Trigonal In8NAs4Sb3 from first principles

The starting structure is that of InAs (F-43m), with 1/8 of the As replaced by N and 3/8 of the As replaced by Sb in one ordered arrangement.

r2SCAN: meta-GGA DFT (VASP), gave the structure
PBEsol: plane-wave DFT (VASP), relaxed for itself
PET-OMat-S: machine-learned potential, relaxed for itself

Computing times, on virtual CPUs of a shared Intel Xeon server
Method | k-points | One run
r2SCAN (VASP) | 8×8×8 | 15 min on 16 CPUs
PBEsol (VASP) | 8×8×8 | 7.5 min on 16 CPUs
PET-OMat-S | n/a | under 1 s on 1 CPU
One run is the wall time to compute the 16-atom cell from scratch, at fixed geometry with those k-points, plus any analysis of its bands, orbitals and charges, which differs between methods.

A machine-learned potential finds that this structure, once disturbed, distorts and gains at least 26 meV per atom. The density of states is a broadened average over interpolated bands, and can be 20% or more from the value at the Fermi level itself.

Trigonal, R3m (No. 160, hexagonal axes), with a = 4.346 Å, c = 85.805 Å
N 3a (0, 0, 0.3780)
As 3a (0, 0, 0.2493), 3a (0, 0, 0.8750), 3a (0, 0, 0.1212), 3a (0, 0, 0.7469)
In 3a (0, 0, 0.6594), 3a (0, 0, 0.2800), 3a (0, 0, 0.9058), 3a (0, 0, 0.5314), 3a (0, 0, 0.1517), 3a (0, 0, 0.7775), 3a (0, 0, 0.4031), 3a (0, 0, 0.0395)
Sb 3a (0, 0, 0.0060), 3a (0, 0, 0.6266), 3a (0, 0, 0.4985)

At 0 K, PET-OMat-S finds it unstable, with imaginary vibration in a supercell of 64 atoms (down to 63i cm⁻¹).

Property | r2SCAN | PBEsol | PET-OMat-S
Formation energy (eV/atom) | −0.158 | 0.004 | −0.028
Volume per atom (Å³) | 29.24 | 28.86 | 30.43
Bulk modulus (GPa) | n/a | n/a | 44
Density of states within 0.4 eV of E_F (states/eV per atom) | 0.08 | 0.11 | n/a

It has no band gap in r2SCAN.